Relaxed structures: SrPbGe2O6

A uniaxial stress strained SrPbGe2O6 along [111]. Positive strain is tensile. The atoms and the rest of the lattice relaxed, so that the only stress is the imposed one.

SrPbGe2O6 (Fm-3m), relaxed in HSE06 (VASP):
{"group": "Fm-3m", "cell": {"a": 7.635}, "sites": [["Ge", "8c", 0.25, 0.25, 0.25], ["O", "24d", 0, 0.25, 0.25], ["Pb", "4a", 0, 0, 0], ["Sr", "4b", 0, 0, 0.5]]}

SrPbGe2O6 (Fm-3m), relaxed in PBEsol (GPAW):
{"group": "Fm-3m", "cell": {"a": 7.658}, "sites": [["Ge", "8c", 0.25, 0.25, 0.25], ["O", "24d", 0, 0.25, 0.25], ["Pb", "4a", 0, 0, 0], ["Sr", "4b", 0, 0, 0.5]]}

SrPbGe2O6 (Fm-3m), relaxed in rVV10 (VASP):
{"group": "Fm-3m", "cell": {"a": 7.812}, "sites": [["Ge", "8c", 0.25, 0.25, 0.25], ["O", "24d", 0, 0.25, 0.25], ["Pb", "4a", 0, 0, 0], ["Sr", "4b", 0, 0, 0.5]]}

SrPbGe2O6 (Fm-3m), relaxed in vdW-DF3-opt2 (Quantum ESPRESSO):
{"group": "Fm-3m", "cell": {"a": 7.685}, "sites": [["Ge", "8c", 0.25, 0.25, 0.25], ["O", "24d", 0, 0.25, 0.25], ["Pb", "4a", 0, 0, 0], ["Sr", "4b", 0, 0, 0.5]]}

SrPbGe2O6 (Fm-3m), relaxed in LDA (SIESTA):
{"group": "Fm-3m", "cell": {"a": 7.611}, "sites": [["Ge", "8c", 0.25, 0.25, 0.25], ["O", "24d", 0, 0.25, 0.25], ["Pb", "4a", 0, 0, 0], ["Sr", "4b", 0, 0, 0.5]]}

SrPbGe2O6 (Fm-3m), -1.5% uniaxial strain along [111], relaxed in HSE06 (VASP):
{"group": "R-3m", "cell": {"a": 5.414, "c": 13.026}, "sites": [["Ge", "6c", 0, 0, 0.2501], ["O", "9d", 0, 0.5, 0.5], ["O", "9e", 0, 0.5, 0], ["Pb", "3a", 0, 0, 0], ["Sr", "3b", 0, 0, 0.5]]}

SrPbGe2O6 (Fm-3m), -1.5% uniaxial strain along [111], relaxed in PBEsol (GPAW):
{"group": "R-3m", "cell": {"a": 5.431, "c": 13.065}, "sites": [["Ge", "6c", 0, 0, 0.2501], ["O", "9d", 0, 0.5, 0.5], ["O", "9e", 0, 0.5, 0], ["Pb", "3a", 0, 0, 0], ["Sr", "3b", 0, 0, 0.5]]}

SrPbGe2O6 (Fm-3m), -1.5% uniaxial strain along [111], relaxed in r2SCAN (VASP):
{"group": "R-3m", "cell": {"a": 5.428, "c": 13.061}, "sites": [["Ge", "6c", 0, 0, 0.25], ["O", "9d", 0, 0.5, 0.5], ["O", "9e", 0, 0.5, 0], ["Pb", "3a", 0, 0, 0], ["Sr", "3b", 0, 0, 0.5]]}

SrPbGe2O6 (Fm-3m), -1.5% uniaxial strain along [111], relaxed in rVV10 (VASP):
{"group": "R-3m", "cell": {"a": 5.54, "c": 13.327}, "sites": [["Ge", "6c", 0, 0, 0.2501], ["O", "9d", 0, 0.5, 0.5], ["O", "9e", 0, 0.5, 0], ["Pb", "3a", 0, 0, 0], ["Sr", "3b", 0, 0, 0.5]]}

SrPbGe2O6 (Fm-3m), -1.5% uniaxial strain along [111], relaxed in vdW-DF3-opt2 (Quantum ESPRESSO):
{"group": "R-3m", "cell": {"a": 5.449, "c": 13.111}, "sites": [["Ge", "6c", 0, 0, 0.2501], ["O", "9d", 0, 0.5, 0.5], ["O", "9e", 0, 0.5, 0], ["Pb", "3a", 0, 0, 0], ["Sr", "3b", 0, 0, 0.5]]}

SrPbGe2O6 (Fm-3m), -1.5% uniaxial strain along [111], relaxed in LDA (SIESTA):
{"group": "R-3m", "cell": {"a": 5.399, "c": 12.986}, "sites": [["Ge", "6c", 0, 0, 0.2501], ["O", "9d", 0, 0.5, 0.5], ["O", "9e", 0, 0.5, 0], ["Pb", "3a", 0, 0, 0], ["Sr", "3b", 0, 0, 0.5]]}

SrPbGe2O6 (Fm-3m), -0.75% uniaxial strain along [111], relaxed in HSE06 (VASP):
{"group": "R-3m", "cell": {"a": 5.406, "c": 13.125}, "sites": [["Ge", "6c", 0, 0, 0.25], ["O", "9d", 0, 0.5, 0.5], ["O", "9e", 0, 0.5, 0], ["Pb", "3a", 0, 0, 0], ["Sr", "3b", 0, 0, 0.5]]}

SrPbGe2O6 (Fm-3m), -0.75% uniaxial strain along [111], relaxed in PBEsol (GPAW):
{"group": "R-3m", "cell": {"a": 5.423, "c": 13.165}, "sites": [["Ge", "6c", 0, 0, 0.25], ["O", "9d", 0, 0.5, 0.5], ["O", "9e", 0, 0.5, 0], ["Pb", "3a", 0, 0, 0], ["Sr", "3b", 0, 0, 0.5]]}

SrPbGe2O6 (Fm-3m), -0.75% uniaxial strain along [111], relaxed in r2SCAN (VASP):
{"group": "R-3m", "cell": {"a": 5.42, "c": 13.161}, "sites": [["Ge", "6c", 0, 0, 0.25], ["O", "9d", 0, 0.5, 0.5], ["O", "9e", 0, 0.5, 0], ["Pb", "3a", 0, 0, 0], ["Sr", "3b", 0, 0, 0.5]]}

SrPbGe2O6 (Fm-3m), -0.75% uniaxial strain along [111], relaxed in rVV10 (VASP):
{"group": "R-3m", "cell": {"a": 5.532, "c": 13.429}, "sites": [["Ge", "6c", 0, 0, 0.25], ["O", "9d", 0, 0.5, 0.5], ["O", "9e", 0, 0.5, 0], ["Pb", "3a", 0, 0, 0], ["Sr", "3b", 0, 0, 0.5]]}

SrPbGe2O6 (Fm-3m), -0.75% uniaxial strain along [111], relaxed in vdW-DF3-opt2 (Quantum ESPRESSO):
{"group": "R-3m", "cell": {"a": 5.441, "c": 13.211}, "sites": [["Ge", "6c", 0, 0, 0.25], ["O", "9d", 0, 0.5, 0.5], ["O", "9e", 0, 0.5, 0], ["Pb", "3a", 0, 0, 0], ["Sr", "3b", 0, 0, 0.5]]}

SrPbGe2O6 (Fm-3m), -0.75% uniaxial strain along [111], relaxed in LDA (SIESTA):
{"group": "R-3m", "cell": {"a": 5.39, "c": 13.085}, "sites": [["Ge", "6c", 0, 0, 0.25], ["O", "9d", 0, 0.5, 0.5], ["O", "9e", 0, 0.5, 0], ["Pb", "3a", 0, 0, 0], ["Sr", "3b", 0, 0, 0.5]]}

SrPbGe2O6 (Fm-3m), +0.75% uniaxial strain along [111], relaxed in HSE06 (VASP):
{"group": "R-3m", "cell": {"a": 5.392, "c": 13.324}, "sites": [["Ge", "6c", 0, 0, 0.25], ["O", "9d", 0, 0.5, 0.5], ["O", "9e", 0, 0.5, 0], ["Pb", "3a", 0, 0, 0], ["Sr", "3b", 0, 0, 0.5]]}

SrPbGe2O6 (Fm-3m), +0.75% uniaxial strain along [111], relaxed in PBEsol (GPAW):
{"group": "R-3m", "cell": {"a": 5.407, "c": 13.364}, "sites": [["Ge", "6c", 0, 0, 0.25], ["O", "9d", 0, 0.5, 0.5], ["O", "9e", 0, 0.5, 0], ["Pb", "3a", 0, 0, 0], ["Sr", "3b", 0, 0, 0.5]]}

SrPbGe2O6 (Fm-3m), +0.75% uniaxial strain along [111], relaxed in r2SCAN (VASP):
{"group": "R-3m", "cell": {"a": 5.406, "c": 13.359}, "sites": [["Ge", "6c", 0, 0, 0.25], ["O", "9d", 0, 0.5, 0.5], ["O", "9e", 0, 0.5, 0], ["Pb", "3a", 0, 0, 0], ["Sr", "3b", 0, 0, 0.5]]}

SrPbGe2O6 (Fm-3m), +0.75% uniaxial strain along [111], relaxed in rVV10 (VASP):
{"group": "R-3m", "cell": {"a": 5.516, "c": 13.632}, "sites": [["Ge", "6c", 0, 0, 0.25], ["O", "9d", 0, 0.5, 0.5], ["O", "9e", 0, 0.5, 0], ["Pb", "3a", 0, 0, 0], ["Sr", "3b", 0, 0, 0.5]]}

SrPbGe2O6 (Fm-3m), +0.75% uniaxial strain along [111], relaxed in vdW-DF3-opt2 (Quantum ESPRESSO):
{"group": "R-3m", "cell": {"a": 5.427, "c": 13.41}, "sites": [["Ge", "6c", 0, 0, 0.25], ["O", "9d", 0, 0.5, 0.5], ["O", "9e", 0, 0.5, 0], ["Pb", "3a", 0, 0, 0], ["Sr", "3b", 0, 0, 0.5]]}

SrPbGe2O6 (Fm-3m), +0.75% uniaxial strain along [111], relaxed in LDA (SIESTA):
{"group": "R-3m", "cell": {"a": 5.375, "c": 13.283}, "sites": [["Ge", "6c", 0, 0, 0.25], ["O", "9d", 0, 0.5, 0.5], ["O", "9e", 0, 0.5, 0], ["Pb", "3a", 0, 0, 0], ["Sr", "3b", 0, 0, 0.5]]}

SrPbGe2O6 (Fm-3m), +1.5% uniaxial strain along [111], relaxed in HSE06 (VASP):
{"group": "R-3m", "cell": {"a": 5.385, "c": 13.423}, "sites": [["Ge", "6c", 0, 0, 0.25], ["O", "9d", 0, 0.5, 0.5], ["O", "9e", 0, 0.5, 0], ["Pb", "3a", 0, 0, 0], ["Sr", "3b", 0, 0, 0.5]]}

SrPbGe2O6 (Fm-3m), +1.5% uniaxial strain along [111], relaxed in PBEsol (GPAW):
{"group": "R-3m", "cell": {"a": 5.4, "c": 13.463}, "sites": [["Ge", "6c", 0, 0, 0.2499], ["O", "9d", 0, 0.5, 0.5], ["O", "9e", 0, 0.5, 0], ["Pb", "3a", 0, 0, 0], ["Sr", "3b", 0, 0, 0.5]]}

SrPbGe2O6 (Fm-3m), +1.5% uniaxial strain along [111], relaxed in r2SCAN (VASP):
{"group": "R-3m", "cell": {"a": 5.399, "c": 13.459}, "sites": [["Ge", "6c", 0, 0, 0.2499], ["O", "9d", 0, 0.5, 0.5], ["O", "9e", 0, 0.5, 0], ["Pb", "3a", 0, 0, 0], ["Sr", "3b", 0, 0, 0.5]]}

SrPbGe2O6 (Fm-3m), +1.5% uniaxial strain along [111], relaxed in rVV10 (VASP):
{"group": "R-3m", "cell": {"a": 5.509, "c": 13.733}, "sites": [["Ge", "6c", 0, 0, 0.2499], ["O", "9d", 0, 0.5, 0.5], ["O", "9e", 0, 0.5, 0], ["Pb", "3a", 0, 0, 0], ["Sr", "3b", 0, 0, 0.5]]}

SrPbGe2O6 (Fm-3m), +1.5% uniaxial strain along [111], relaxed in vdW-DF3-opt2 (Quantum ESPRESSO):
{"group": "R-3m", "cell": {"a": 5.421, "c": 13.51}, "sites": [["Ge", "6c", 0, 0, 0.2499], ["O", "9d", 0, 0.5, 0.5], ["O", "9e", 0, 0.5, 0], ["Pb", "3a", 0, 0, 0], ["Sr", "3b", 0, 0, 0.5]]}

SrPbGe2O6 (Fm-3m), +1.5% uniaxial strain along [111], relaxed in LDA (SIESTA):
{"group": "R-3m", "cell": {"a": 5.369, "c": 13.382}, "sites": [["Ge", "6c", 0, 0, 0.2499], ["O", "9d", 0, 0.5, 0.5], ["O", "9e", 0, 0.5, 0], ["Pb", "3a", 0, 0, 0], ["Sr", "3b", 0, 0, 0.5]]}

SrPbGe2O6 (Fm-3m), +1.5% uniaxial strain along [111], other dimensions held, relaxed in HSE06 (VASP):
{"group": "R-3m", "cell": {"a": 5.399, "c": 13.423}, "sites": [["Ge", "6c", 0, 0, 0.25], ["O", "9d", 0, 0.5, 0.5], ["O", "9e", 0, 0.5, 0], ["Pb", "3a", 0, 0, 0], ["Sr", "3b", 0, 0, 0.5]]}

SrPbGe2O6 (Fm-3m), +1.5% uniaxial strain along [111], other dimensions held, relaxed in PBEsol (GPAW):
{"group": "R-3m", "cell": {"a": 5.415, "c": 13.463}, "sites": [["Ge", "6c", 0, 0, 0.25], ["O", "9d", 0, 0.5, 0.5], ["O", "9e", 0, 0.5, 0], ["Pb", "3a", 0, 0, 0], ["Sr", "3b", 0, 0, 0.5]]}

SrPbGe2O6 (Fm-3m), +1.5% uniaxial strain along [111], other dimensions held, relaxed in r2SCAN (VASP):
{"group": "R-3m", "cell": {"a": 5.413, "c": 13.459}, "sites": [["Ge", "6c", 0, 0, 0.25], ["O", "9d", 0, 0.5, 0.5], ["O", "9e", 0, 0.5, 0], ["Pb", "3a", 0, 0, 0], ["Sr", "3b", 0, 0, 0.5]]}

SrPbGe2O6 (Fm-3m), +1.5% uniaxial strain along [111], other dimensions held, relaxed in rVV10 (VASP):
{"group": "R-3m", "cell": {"a": 5.524, "c": 13.733}, "sites": [["Ge", "6c", 0, 0, 0.25], ["O", "9d", 0, 0.5, 0.5], ["O", "9e", 0, 0.5, 0], ["Pb", "3a", 0, 0, 0], ["Sr", "3b", 0, 0, 0.5]]}

SrPbGe2O6 (Fm-3m), +1.5% uniaxial strain along [111], other dimensions held, relaxed in vdW-DF3-opt2 (Quantum ESPRESSO):
{"group": "R-3m", "cell": {"a": 5.434, "c": 13.51}, "sites": [["Ge", "6c", 0, 0, 0.2499], ["O", "9d", 0, 0.5, 0.5], ["O", "9e", 0, 0.5, 0], ["Pb", "3a", 0, 0, 0], ["Sr", "3b", 0, 0, 0.5]]}

SrPbGe2O6 (Fm-3m), +1.5% uniaxial strain along [111], other dimensions held, relaxed in LDA (SIESTA):
{"group": "R-3m", "cell": {"a": 5.382, "c": 13.382}, "sites": [["Ge", "6c", 0, 0, 0.2499], ["O", "9d", 0, 0.5, 0.5], ["O", "9e", 0, 0.5, 0], ["Pb", "3a", 0, 0, 0], ["Sr", "3b", 0, 0, 0.5]]}
